Computed properties of HfNbTi2N4 (I4/mmm)

This crystal was derived from HfZrTi2N4 (I4/mmm; itself made from TiN by substitution) by replacing Zr by Nb.

How was it computed?
The geometry is from PBEsol (420 eV cutoff) under symmetry constraints. Values from the machine-learned potential PET-OMAD-S follow a separate relaxation.

Computing times, on virtual CPUs of a shared AMD EPYC server
Method | k-points | One run
PBEsol | 11×11×11 | 35 s on 1 CPU
r2SCAN | 11×11×11 | 52 s on 1 CPU
HSE06 | 9×9×9 | 32 s on 8 CPUs
PET-OMAD-S | n/a | under 1 s on 1 CPU
One run is the wall time to compute the 8-atom cell from scratch, at fixed geometry with those k-points, plus any analysis of its bands, orbitals and charges, which differs between methods.

The resistivity is only the part that phonons cause in a perfect, ordered crystal, by the Boltzmann equation with harmonic phonons and no thermal expansion. In tests, half of 74 compounds measured 1.1 to 2 times r2SCAN's value, or 1.2 to 2.1 times PBEsol's, in part from their defects. A quarter measured more, carbides often several times as much, and a few about a third less than was computed. Spin-orbit coupling is left out, and can matter with Hf: in tests with Ta, W, Re, Ir and Pt, leaving it out put the resistivity 4 to 36% low. With a mean free path under about 3 nm a real metal's resistivity begins to saturate. That is left out, and may be why PBEsol puts titanium's and vanadium's about 25% high. The mean over directions is the inverse of the mean conductivity, and is near a polycrystal's value.

Where are the atoms?
data_HfNbTi2N4
_symmetry_space_group_name_H-M 'I4/mmm'
_symmetry_Int_Tables_number 139
_cell_length_a 4.343
_cell_length_b 4.343
_cell_length_c 8.664
_cell_angle_alpha 90
_cell_angle_beta 90
_cell_angle_gamma 90
loop_
_atom_site_label
_atom_site_fract_x
_atom_site_fract_y
_atom_site_fract_z
N1 0 0.5 0
N2 0 0 0.2496
Ti1 0 0.5 0.25
Nb1 0 0 0.5
Hf1 0 0 0

What does the calculation predict?
Property | Method and value
Formation energy (eV/atom) | PBEsol gives −1.706, PET-OMAD-S gives −1.747
Volume per atom (Å³) | PBEsol gives 10.21, PET-OMAD-S gives 10.22
Resistivity from phonons at 300 K (mean over directions), in μΩ cm | PBEsol gives 27.4
Bulk modulus (GPa) | PBEsol gives 301, PET-OMAD-S gives 275

It has no band gap in PBEsol. It has none in HSE06 either.

What is known of its stability?
At 0 K, PBEsol finds no imaginary vibration in a supercell of 512 atoms, though r2SCAN in a DFT program finds an imaginary vibration in a supercell of 512 atoms, which may only come from too few k-points.